Relaxed structures: LiCaIn2

In LiCaIn2, every In atom was replaced by Zn, Sn or Pb. Each began in the structure of LiCaIn2, and the atoms and the lattice relaxed within its symmetry.

LiCaPb2 (F-43m), held on the lattice of LiCaIn2, relaxed in PBEsol (GPAW):
{"group": "F-43m", "cell": {"a": 7.171}, "sites": [["Ca", "4d", 0.25, 0.25, 0.75], ["Li", "4b", 0, 0, 0.5], ["Pb", "4a", 0, 0, 0], ["Pb", "4c", 0.25, 0.25, 0.25]]}
